Relaxed structures: BaMoO3

One point defect at a time was put into BaMoO3: O vacancy; Mo vacancy; Ba vacancy. The perfect cell has 40 atoms. Its lattice was held, and the atoms relaxed.

A neutral O vacancy in BaMoO3 (Pm-3m), 40-atom cell, relaxed in r2SCAN (VASP) (doubtful: the cell's symmetry or starting geometry may have kept it from a lower structure):
{"group": "P4/mmm", "cell": {"a": 8.084, "c": 8.084}, "sites": [["Ba", "4j", 0.251, 0.251, 0], ["Ba", "4k", 0.2504, 0.2504, 0.5], ["Mo", "2g", 0, 0, 0.2525], ["Mo", "2h", 0.5, 0.5, 0.2501], ["Mo", "4i", 0, 0.5, 0.2487], ["O", "1b", 0, 0, 0.5], ["O", "1c", 0.5, 0.5, 0], ["O", "1d", 0.5, 0.5, 0.5], ["O", "2e", 0, 0.5, 0.5], ["O", "2f", 0, 0.5, 0], ["O", "8s", 0, 0.2484, 0.2462], ["O", "8t", 0.2497, 0.5, 0.2502]]}

A neutral Mo vacancy in BaMoO3 (Pm-3m), 40-atom cell, relaxed in r2SCAN (VASP) (doubtful: the cell's symmetry or starting geometry may have kept it from a lower structure):
{"group": "Pm-3m", "cell": {"a": 8.084}, "sites": [["Ba", "8g", 0.2411, 0.2411, 0.2411], ["Mo", "1b", 0.5, 0.5, 0.5], ["Mo", "3c", 0, 0.5, 0.5], ["Mo", "3d", 0, 0, 0.5], ["O", "6e", 0, 0, 0.2705], ["O", "6f", 0.2506, 0.5, 0.5], ["O", "12h", 0, 0.253, 0.5]]}

A neutral Ba vacancy in BaMoO3 (Pm-3m), 40-atom cell, relaxed in r2SCAN (VASP) (doubtful: the cell's symmetry or starting geometry may have kept it from a lower structure):
{"group": "Pm-3m", "cell": {"a": 8.084}, "sites": [["Ba", "1b", 0.5, 0.5, 0.5], ["Ba", "3c", 0, 0.5, 0.5], ["Ba", "3d", 0, 0, 0.5], ["Mo", "8g", 0.2456, 0.2456, 0.2456], ["O", "12i", 0, 0.2504, 0.2504], ["O", "12j", 0.2485, 0.2485, 0.5]]}

A neutral Ba vacancy in BaMoO3 (Pm-3m), 40-atom cell, relaxed in PBEsol (VASP) (doubtful: the cell's symmetry or starting geometry may have kept it from a lower structure):
{"group": "Pm-3m", "cell": {"a": 8.022}, "sites": [["Ba", "1b", 0.5, 0.5, 0.5], ["Ba", "3c", 0, 0.5, 0.5], ["Ba", "3d", 0, 0, 0.5], ["Mo", "8g", 0.2461, 0.2461, 0.2461], ["O", "12i", 0, 0.2507, 0.2507], ["O", "12j", 0.2489, 0.2489, 0.5]]}
